Relaxed structures from a DFT study of Se on Si's site in Si (Fd-3m)

They can include metastable forms and reference structures, such as a clean host or a free molecule. Learned potentials proposed many of the starting structures, and made any amorphous part.

A periodic cell (SeSi53, charge +2), relaxed in DD-RSH-CAM:
54
Lattice="8.1665 -8.1665 0 8.1665 0 8.1665 0 -8.1665 8.1665" pbc="T T T"
Si 4.767 -3.4 2.041
Si 7.412 -6.056 2.123
Si 2.114 -0.754 2.125
Si 8.799 -10.222 3.418
Si 6.11 -7.536 3.418
Si 3.401 -4.766 3.385
Si 4.774 -6.101 4.742
Si 2.066 -3.392 4.741
Si 7.468 -3.409 4.741
Si 4.757 -0.7 4.742
Si 7.483 -8.851 4.791
Si 10.211 -6.12 4.788
Si 8.821 -12.907 6.101
Si 6.118 -10.216 6.139
Si 11.561 -10.196 6.123
Si 3.428 -7.516 6.101
Si 8.848 -7.485 6.133
Si 6.137 -4.771 6.123
Si 2.152 -6.016 7.388
Si 4.767 -3.399 7.446
Si 7.377 -0.786 7.39
Si 7.497 -11.554 7.49
Si 4.782 -8.837 7.491
Si 10.207 -8.843 7.479
Si 7.491 -6.125 7.479
Si 12.915 -6.132 7.49
Si 10.198 -3.413 7.49
Se 8.853 -15.645 8.801
Si 6.117 -12.921 8.819
Si 3.414 -10.216 8.82
Si 8.853 -10.196 8.847
Si 6.139 -7.479 8.847
Si 11.557 -7.489 8.848
Si 8.844 -4.773 8.848
Si 11.6 -12.901 8.894
Si 14.264 -10.234 8.898
Si 10.21 -11.541 10.204
Si 12.898 -8.85 10.206
Si 7.491 -8.843 10.195
Si 4.794 -6.122 10.205
Si 10.207 -6.125 10.197
Si 7.483 -3.432 10.206
Si 11.584 -15.605 11.583
Si 8.892 -12.917 11.582
Si 14.286 -12.926 11.594
Si 6.131 -10.201 11.552
Si 11.571 -10.214 11.594
Si 8.847 -7.484 11.554
Si 12.929 -11.57 12.942
Si 10.198 -8.836 12.91
Si 7.497 -6.133 12.91
Si 14.269 -15.622 14.267
Si 11.573 -12.923 14.307
Si 8.873 -10.228 14.267

A periodic cell (SeSi53, charge +1, net moment 1 μB), relaxed in DD-RSH-CAM:
54
Lattice="8.1665 -8.1665 0 8.1665 0 8.1665 0 -8.1665 8.1665" pbc="T T T"
Si 4.766 -3.4 2.044
Si 7.372 -6.004 2.112
Si 2.162 -0.795 2.112
Si 8.828 -10.222 3.413
Si 6.112 -7.506 3.413
Si 3.403 -4.764 3.398
Si 7.488 -8.846 4.762
Si 4.767 -6.112 4.757
Si 10.207 -6.124 4.761
Si 2.055 -3.4 4.757
Si 7.475 -3.401 4.754
Si 4.764 -0.69 4.755
Si 8.822 -12.918 6.112
Si 6.125 -10.207 6.124
Si 11.565 -10.201 6.127
Si 3.415 -7.511 6.112
Si 8.847 -7.485 6.124
Si 6.132 -4.767 6.127
Si 2.121 -6.044 7.4
Si 7.401 -0.766 7.389
Si 7.487 -11.556 7.482
Si 4.777 -8.846 7.482
Si 10.207 -8.842 7.478
Si 7.491 -6.125 7.478
Si 12.921 -6.123 7.483
Si 4.764 -3.402 7.467
Si 10.21 -3.411 7.482
Se 8.844 -15.656 8.832
Si 6.102 -12.903 8.825
Si 3.43 -10.23 8.825
Si 8.849 -10.2 8.844
Si 6.133 -7.484 8.844
Si 11.564 -7.485 8.845
Si 8.848 -4.768 8.845
Si 11.583 -12.916 8.889
Si 14.277 -10.222 8.887
Si 10.205 -11.55 10.207
Si 7.487 -8.846 10.196
Si 12.912 -8.843 10.208
Si 4.784 -6.127 10.208
Si 10.212 -6.121 10.199
Si 7.49 -3.42 10.207
Si 11.585 -15.633 11.579
Si 8.865 -12.913 11.58
Si 14.29 -12.928 11.584
Si 6.129 -10.203 11.562
Si 11.57 -10.21 11.584
Si 8.848 -7.484 11.554
Si 12.93 -11.569 12.934
Si 10.202 -8.84 12.91
Si 7.493 -6.131 12.91
Si 14.279 -15.628 14.277
Si 11.569 -12.931 14.292
Si 8.871 -10.22 14.276

A periodic cell (SeSi53), relaxed in DD-RSH-CAM:
54
Lattice="8.1665 -8.1665 0 8.1665 0 8.1665 0 -8.1665 8.1665" pbc="T T T"
Si 4.759 -3.407 2.036
Si 7.335 -5.97 2.099
Si 2.187 -0.831 2.092
Si 8.844 -10.229 3.401
Si 6.106 -7.489 3.4
Si 3.401 -4.767 3.404
Si 7.483 -8.851 4.728
Si 10.198 -6.133 4.729
Si 4.755 -6.129 4.763
Si 2.038 -3.414 4.762
Si 7.475 -3.403 4.759
Si 4.759 -0.69 4.759
Si 8.816 -12.937 6.118
Si 6.123 -10.207 6.104
Si 11.561 -10.213 6.125
Si 3.396 -7.515 6.118
Si 8.84 -7.492 6.106
Si 6.121 -4.771 6.125
Si 2.089 -6.075 7.408
Si 7.406 -0.765 7.376
Si 7.469 -11.566 7.464
Si 4.766 -8.863 7.465
Si 10.199 -8.85 7.471
Si 7.483 -6.132 7.471
Si 12.921 -6.12 7.466
Si 4.753 -3.413 7.478
Si 10.213 -3.413 7.465
Si 6.087 -12.899 8.821
Si 3.433 -10.246 8.821
Si 8.836 -10.214 8.834
Si 6.12 -7.497 8.834
Si 11.562 -7.485 8.834
Si 8.848 -4.771 8.834
Se 8.826 -15.674 8.851
Si 11.563 -12.936 8.88
Si 14.279 -10.221 8.873
Si 10.194 -11.565 10.205
Si 7.475 -8.858 10.19
Si 12.915 -8.844 10.2
Si 4.769 -6.139 10.204
Si 10.211 -6.122 10.194
Si 7.489 -3.418 10.2
Si 8.842 -7.491 11.546
Si 11.577 -15.664 11.567
Si 8.834 -12.917 11.571
Si 14.288 -12.936 11.569
Si 6.118 -10.213 11.566
Si 11.562 -10.212 11.569
Si 12.923 -11.576 12.92
Si 10.199 -8.85 12.903
Si 7.482 -6.135 12.903
Si 14.282 -15.641 14.277
Si 11.557 -12.944 14.273
Si 8.861 -10.219 14.277
